Relaxed structures: NiSb

The crystal structure of NiSb was changed from P63/mmc to wurtzite, rocksalt or zinc blende. The composition was held, and the atoms and the lattice relaxed within each structure's symmetry.

NiSb (P63/mmc), started as P63/mmc, relaxed in PBE (GPAW):
{"group": "P6_3/mmc", "cell": {"a": 3.965, "c": 5.155}, "sites": [["Ni", "2a", 0, 0, 0], ["Sb", "2c", "1/3", "2/3", 0.25]]}

NiSb (P63/mmc), started as wurtzite, unstable to distortion according to a learned potential, relaxed in PBE (GPAW):
{"group": "P6_3/mmc", "cell": {"a": 4.359, "c": 5.183}, "sites": [["Ni", "2d", "1/3", "2/3", 0.75], ["Sb", "2c", "1/3", "2/3", 0.25]]}

NiSb (P63/mmc), started as wurtzite, unstable to distortion according to a learned potential, relaxed in PBEsol (VASP):
{"group": "P6_3/mmc", "cell": {"a": 4.298, "c": 5.108}, "sites": [["Ni", "2d", "1/3", "2/3", 0.75], ["Sb", "2c", "1/3", "2/3", 0.25]]}

NiSb (Fm-3m), unstable to distortion according to a learned potential, relaxed in PBE (GPAW):
{"group": "Fm-3m", "cell": {"a": 5.256}, "sites": [["Ni", "4a", 0, 0, 0], ["Sb", "4b", 0, 0, 0.5]]}

NiSb (F-43m), unstable to distortion according to a learned potential, relaxed in PBE (GPAW):
{"group": "F-43m", "cell": {"a": 5.699}, "sites": [["Ni", "4a", 0, 0, 0], ["Sb", "4d", 0.25, 0.25, 0.75]]}
